Relaxed structures: LaSeCl

In LaSeCl, a fraction x of the Se atoms was replaced by S. Every composition used one cell of 12 atoms with 4 of these sites, and the atoms and the lattice relaxed.

LaSeCl (Pnma), relaxed in r2SCAN+D4 (our DFT code):
{"group": "Pnma", "cell": {"a": 7.619, "b": 4.356, "c": 9.115}, "sites": [["Cl", "4c", 0.1346, 0.25, 0.5601], ["La", "4c", 0.241, 0.25, 0.869], ["Se", "4c", 0.0409, 0.25, 0.1717]]}

LaSeCl (Pnma), relaxed in HISS+SOC (our DFT code):
{"group": "Pnma", "cell": {"a": 7.616, "b": 4.352, "c": 9.105}, "sites": [["Cl", "4c", 0.1343, 0.25, 0.56], ["La", "4c", 0.2414, 0.25, 0.8689], ["Se", "4c", 0.0419, 0.25, 0.1714]]}

LaSeCl (Pnma), relaxed in optB88-vdW (SIESTA):
{"group": "Pnma", "cell": {"a": 7.636, "b": 4.382, "c": 9.152}, "sites": [["Cl", "4c", 0.1335, 0.25, 0.561], ["La", "4c", 0.2417, 0.25, 0.87], ["Se", "4c", 0.0417, 0.25, 0.1719]]}

La4Se3SCl4 (Pm), relaxed in PBEsol (our DFT code):
{"group": "Pm", "cell": {"a": 7.477, "b": 4.277, "c": 8.982, "beta": 90.18}, "sites": [["Cl", "1a", 0.1354, 0, 0.5588], ["Cl", "1a", 0.6349, 0, 0.9399], ["Cl", "1b", 0.3664, 0.5, 0.0611], ["Cl", "1b", 0.8654, 0.5, 0.4388], ["La", "1a", 0.2406, 0, 0.8683], ["La", "1a", 0.7398, 0, 0.627], ["La", "1b", 0.2674, 0.5, 0.3685], ["La", "1b", 0.7544, 0.5, 0.1349], ["S", "1a", 0.539, 0, 0.3293], ["Se", "1a", 0.0414, 0, 0.1728], ["Se", "1b", 0.4588, 0.5, 0.6732], ["Se", "1b", 0.9567, 0.5, 0.8275]]}

La4Se3SCl4 (Pm), relaxed in HISS+SOC (our DFT code):
{"group": "Pm", "cell": {"a": 7.57, "b": 4.328, "c": 9.075, "beta": 90.21}, "sites": [["Cl", "1a", 0.1347, 0, 0.5585], ["Cl", "1a", 0.6343, 0, 0.9403], ["Cl", "1b", 0.3675, 0.5, 0.0613], ["Cl", "1b", 0.8648, 0.5, 0.4388], ["La", "1a", 0.2389, 0, 0.869], ["La", "1a", 0.7381, 0, 0.6262], ["La", "1b", 0.2691, 0.5, 0.3692], ["La", "1b", 0.7567, 0.5, 0.1336], ["S", "1a", 0.5391, 0, 0.3305], ["Se", "1a", 0.0421, 0, 0.172], ["Se", "1b", 0.4582, 0.5, 0.6725], ["Se", "1b", 0.9565, 0.5, 0.8281]]}

La4Se3SCl4 (Pm), relaxed in HSE06 (our DFT code):
{"group": "Pm", "cell": {"a": 7.58, "b": 4.331, "c": 9.089, "beta": 90.24}, "sites": [["Cl", "1a", 0.135, 0, 0.5587], ["Cl", "1a", 0.6349, 0, 0.9402], ["Cl", "1b", 0.3673, 0.5, 0.0615], ["Cl", "1b", 0.8641, 0.5, 0.4385], ["La", "1a", 0.2384, 0, 0.869], ["La", "1a", 0.7374, 0, 0.6259], ["La", "1b", 0.2702, 0.5, 0.3694], ["La", "1b", 0.7575, 0.5, 0.1332], ["S", "1a", 0.5382, 0, 0.3311], ["Se", "1a", 0.0415, 0, 0.1717], ["Se", "1b", 0.4586, 0.5, 0.6726], ["Se", "1b", 0.957, 0.5, 0.8281]]}

La2SeSCl2 (Pmn21), relaxed in PBEsol (our DFT code):
{"group": "Pmn2_1", "cell": {"a": 4.253, "b": 7.428, "c": 8.957}, "sites": [["Cl", "2a", 0, 0.3853, 0.9388], ["Cl", "2a", 0, 0.884, 0.5596], ["La", "2a", 0, 0.4924, 0.6304], ["La", "2a", 0, 0.9799, 0.8685], ["S", "2a", 0, 0.2903, 0.3287], ["Se", "2a", 0, 0.7914, 0.1741]]}

La2SeSCl2 (Pmn21), relaxed in r2SCAN+D4 (our DFT code):
{"group": "Pmn2_1", "cell": {"a": 4.311, "b": 7.525, "c": 9.057}, "sites": [["Cl", "2a", 0, 0.3861, 0.9386], ["Cl", "2a", 0, 0.8831, 0.5599], ["La", "2a", 0, 0.4897, 0.6286], ["La", "2a", 0, 0.9779, 0.8696], ["S", "2a", 0, 0.2891, 0.3299], ["Se", "2a", 0, 0.7909, 0.1734]]}

La2SeSCl2 (Pmn21), relaxed in HISS+SOC (our DFT code):
{"group": "Pmn2_1", "cell": {"a": 4.305, "b": 7.522, "c": 9.047}, "sites": [["Cl", "2a", 0, 0.3859, 0.9388], ["Cl", "2a", 0, 0.8826, 0.5598], ["La", "2a", 0, 0.49, 0.6288], ["La", "2a", 0, 0.9782, 0.8694], ["S", "2a", 0, 0.29, 0.3301], ["Se", "2a", 0, 0.7919, 0.1732]]}

La2SeSCl2 (Pmn21), relaxed in HSE06 (our DFT code):
{"group": "Pmn2_1", "cell": {"a": 4.309, "b": 7.533, "c": 9.061}, "sites": [["Cl", "2a", 0, 0.3867, 0.9385], ["Cl", "2a", 0, 0.8825, 0.56], ["La", "2a", 0, 0.4889, 0.6281], ["La", "2a", 0, 0.9772, 0.8695], ["S", "2a", 0, 0.2889, 0.3307], ["Se", "2a", 0, 0.7915, 0.1732]]}

La2SeSCl2 (Pmn21), relaxed in optB88-vdW (SIESTA):
{"group": "Pmn2_1", "cell": {"a": 4.333, "b": 7.536, "c": 9.092}, "sites": [["Cl", "2a", 0, 0.384, 0.938], ["Cl", "2a", 0, 0.8833, 0.5603], ["La", "2a", 0, 0.4908, 0.6282], ["La", "2a", 0, 0.978, 0.8703], ["S", "2a", 0, 0.2915, 0.3289], ["Se", "2a", 0, 0.7917, 0.1743]]}

La4SeS3Cl4 (Pm), relaxed in PBEsol (our DFT code):
{"group": "Pm", "cell": {"a": 7.373, "b": 4.239, "c": 8.915, "beta": 90.14}, "sites": [["Cl", "1a", 0.1331, 0, 0.5609], ["Cl", "1a", 0.6332, 0, 0.9371], ["Cl", "1b", 0.3663, 0.5, 0.0603], ["Cl", "1b", 0.8643, 0.5, 0.4397], ["La", "1a", 0.2324, 0, 0.8665], ["La", "1a", 0.7315, 0, 0.6288], ["La", "1b", 0.2734, 0.5, 0.3739], ["La", "1b", 0.7603, 0.5, 0.1294], ["S", "1a", 0.5406, 0, 0.3286], ["S", "1b", 0.4612, 0.5, 0.6713], ["S", "1b", 0.9602, 0.5, 0.829], ["Se", "1a", 0.0434, 0, 0.1746]]}

La4SeS3Cl4 (Pm), relaxed in HISS+SOC (our DFT code):
{"group": "Pm", "cell": {"a": 7.469, "b": 4.293, "c": 9.005, "beta": 90.17}, "sites": [["Cl", "1a", 0.1327, 0, 0.5615], ["Cl", "1a", 0.6331, 0, 0.9365], ["Cl", "1b", 0.3677, 0.5, 0.0604], ["Cl", "1b", 0.864, 0.5, 0.4397], ["La", "1a", 0.2301, 0, 0.8681], ["La", "1a", 0.729, 0, 0.627], ["La", "1b", 0.275, 0.5, 0.375], ["La", "1b", 0.7627, 0.5, 0.1277], ["S", "1a", 0.5399, 0, 0.33], ["S", "1b", 0.4615, 0.5, 0.6696], ["S", "1b", 0.9609, 0.5, 0.8306], ["Se", "1a", 0.0433, 0, 0.1738]]}

La4SeS3Cl4 (Pm), relaxed in HSE06 (our DFT code):
{"group": "Pm", "cell": {"a": 7.479, "b": 4.299, "c": 9.02, "beta": 90.19}, "sites": [["Cl", "1a", 0.1328, 0, 0.562], ["Cl", "1a", 0.6336, 0, 0.9359], ["Cl", "1b", 0.3679, 0.5, 0.0608], ["Cl", "1b", 0.8635, 0.5, 0.4392], ["La", "1a", 0.2287, 0, 0.8689], ["La", "1a", 0.7273, 0, 0.6258], ["La", "1b", 0.276, 0.5, 0.3754], ["La", "1b", 0.7637, 0.5, 0.1269], ["S", "1a", 0.5388, 0, 0.3303], ["S", "1b", 0.4627, 0.5, 0.6689], ["S", "1b", 0.9624, 0.5, 0.8317], ["Se", "1a", 0.0428, 0, 0.174]]}

LaSCl (Pnma), relaxed in HISS+SOC (our DFT code):
{"group": "Pnma", "cell": {"a": 7.416, "b": 4.28, "c": 8.967}, "sites": [["Cl", "4c", 0.1329, 0.25, 0.5624], ["La", "4c", 0.2267, 0.25, 0.8738], ["S", "4c", 0.039, 0.25, 0.1698]]}

LaSCl (Pnma), relaxed in HSE06 (our DFT code):
{"group": "Pnma", "cell": {"a": 7.426, "b": 4.289, "c": 8.983}, "sites": [["Cl", "4c", 0.133, 0.25, 0.5632], ["La", "4c", 0.2253, 0.25, 0.8749], ["S", "4c", 0.0375, 0.25, 0.1691]]}

LaSCl (Pnma), relaxed in optB88-vdW (SIESTA):
{"group": "Pnma", "cell": {"a": 7.423, "b": 4.3, "c": 9.016}, "sites": [["Cl", "4c", 0.1328, 0.25, 0.5621], ["La", "4c", 0.2277, 0.25, 0.8731], ["S", "4c", 0.0412, 0.25, 0.172]]}
